Tetragonal Mo6RhPt from first principles

This crystal was built from W6RuPt (P4/mmm; itself made from Mo3Pt by substitution) by replacing Ru by Rh, then replacing W by Mo.

How was it computed?
Structure relaxed by r2SCAN in the program VASP. Relaxed separately: PBEsol (VASP) and the machine-learned potential PET-MAD-S 1.6.

Computing times, on virtual CPUs of a shared server
Method | k-points | One run
r2SCAN (VASP) | 10×10×5 | not given
r2SCAN (GPAW) | 10×10×5 | 4.6 min on 8 CPUs
PBEsol (VASP) | 10×10×5 | not given
PET-MAD-S 1.6 | n/a | under 1 s on 1 CPU
One run is the wall time to compute the 8-atom cell from scratch, at fixed geometry with those k-points, plus any analysis of its bands, orbitals and charges, which differs between methods.

The density of states is a broadened average over interpolated bands, and can be 20% or more from the value at the Fermi level itself.

Where are the atoms?
The crystal is tetragonal (P4/mmm). Its primitive cell in extended XYZ format, in Å:
8
Lattice="-3.9412 0 0 0 -3.9412 0 0 0 7.8794" pbc="T T T"
Rh 0 0 0
Mo -1.971 -1.971 0
Mo 0 -1.971 1.955
Mo -1.971 0 1.955
Mo -1.971 -1.971 3.94
Mo 0 -1.971 5.925
Mo -1.971 0 5.925
Pt 0 0 3.94

What does the calculation predict?
Property | Method and value
Formation energy (eV/atom) | r2SCAN gives 0.009, PBEsol gives −0.022, PET-MAD-S 1.6 gives 0.044
Volume per atom (Å³) | r2SCAN gives 15.30, PBEsol gives 14.99, PET-MAD-S 1.6 gives 15.26
Bulk modulus (GPa) | PET-MAD-S 1.6 gives 228
Density of states at E_F (states/eV per atom) | r2SCAN gives 0.90, PBEsol gives 0.94

It has no band gap in r2SCAN, and the states at the Fermi level are mainly Mo d.

What is known of its stability?
At 0 K, PET-MAD-S 1.6 finds it unstable, with imaginary vibration in a supercell of 32 atoms (down to 62i cm⁻¹).